Crystal record: MoCrB4 (R-3m)

The starting structure is that of MoB2 (R-3m), with 1/2 of the Mo replaced by Cr in one ordered arrangement.

Structure relaxed by PBE in the program VASP. Relaxed separately: the machine-learned potential SevenNet-l3i5.

Computing times, on virtual CPUs of a shared server
Method | k-points | One run
PBE (VASP) | 12×12×12 | 2.5 min on 6 CPUs
SevenNet-l3i5 | n/a | 1.3 s on 1 CPU
One run is the wall time to compute the 12-atom cell from scratch, at fixed geometry with those k-points, plus any analysis of its bands, orbitals and charges, which differs between methods.

The density of states is a broadened average over interpolated bands, and can be 20% or more from the value at the Fermi level itself. The properties listed below are for a state with no moment on Cr.

Property | Method and value
Formation energy (eV/atom) | PBE gives −0.425, SevenNet-l3i5 gives −0.450
Bulk modulus (GPa) | SevenNet-l3i5 gives 284
Density of states within 0.4 eV of E_F (states/eV per atom) | PBE gives 0.37

At 0 K, SevenNet-l3i5 finds a vibration that is very soft or unstable.

{"space_group": "R-3m (No. 166, hexagonal axes)", "abc_angstrom": [2.972, 2.972, 40.168], "angles": [90, 90, 120], "sites": [["B", "6c", 0, 0, 0.3409], ["B", "6c", 0, 0, 0.4117], ["B", "6c", 0, 0, 0.1588], ["B", "6c", 0, 0, 0.0792], ["Cr", "6c", 0, 0, 0.2891], ["Mo", "6c", 0, 0, 0.2142]]}